Crystal record: In6Bi2SbSe3 (C2/m)

In6Bi2SbSe3 was modelled from In2SbSe (P4/mmm) by replacing 66.7% of the Sb by Bi in an ordered pattern.

The geometry is from PBEsol (our DFT code, 420 eV cutoff) under symmetry constraints. Values from the machine-learned potential PET-MAD-S 1.6 and r2SCAN (our DFT code) follow a separate relaxation.

Computing times, on virtual CPUs of a shared AMD EPYC server
Method | k-points | One run
PBEsol (our DFT code) | 6×6×4 | 1.8 min on 1 CPU
r2SCAN (our DFT code) | 6×6×4 | 73 s on 2 CPUs
PET-MAD-S 1.6 | n/a | under 1 s on 1 CPU
One run is the wall time to compute the 12-atom cell from scratch, at fixed geometry with those k-points, plus any analysis of its bands, orbitals and charges, which differs between methods.

A machine-learned potential finds that this structure, once disturbed, distorts and gains at least 8 meV per atom. The density of states is a broadened average over interpolated bands, and can be 20% or more from the value at the Fermi level itself.

The crystal is monoclinic (C2/m). Its primitive cell in extended XYZ format, in Å:
12
Lattice="4.2525 -4.2525 0 -4.2419 0.0106 -5.928 4.2509 4.2509 -5.942" pbc="T T T"
Se 2.143 -2.109 -5.937
Se 2.118 2.118 -5.933
Se 2.126 -2.126 0
In 0 0 0
In 0.009 0.009 -5.984
In 4.252 0 -5.887
In 2.169 -2.084 -2.968
In 2.125 2.125 -2.971
In 2.093 2.093 -8.902
Bi 4.271 0.018 -8.882
Bi -0.009 -0.009 -2.988
Sb 4.252 -0.001 -2.971

Formation energy (eV/atom): PBEsol gives −0.207, PET-MAD-S 1.6 gives −0.310, r2SCAN gives −0.299
Volume per atom (Å³): PBEsol gives 26.77, PET-MAD-S 1.6 gives 27.44, r2SCAN gives 27.47
Bulk modulus (GPa): PBEsol gives 56, PET-MAD-S 1.6 gives 57
Density of states within 0.4 eV of E_F (states/eV per atom): PBEsol gives 0.35, r2SCAN gives 0.33

It has no band gap in PBEsol. BEEF-vdW in the program VASP disagrees on the volume per atom, giving 29.49 Å³.

At 0 K, PBEsol finds it unstable, with imaginary vibration at the zone centre (down to 26i cm⁻¹).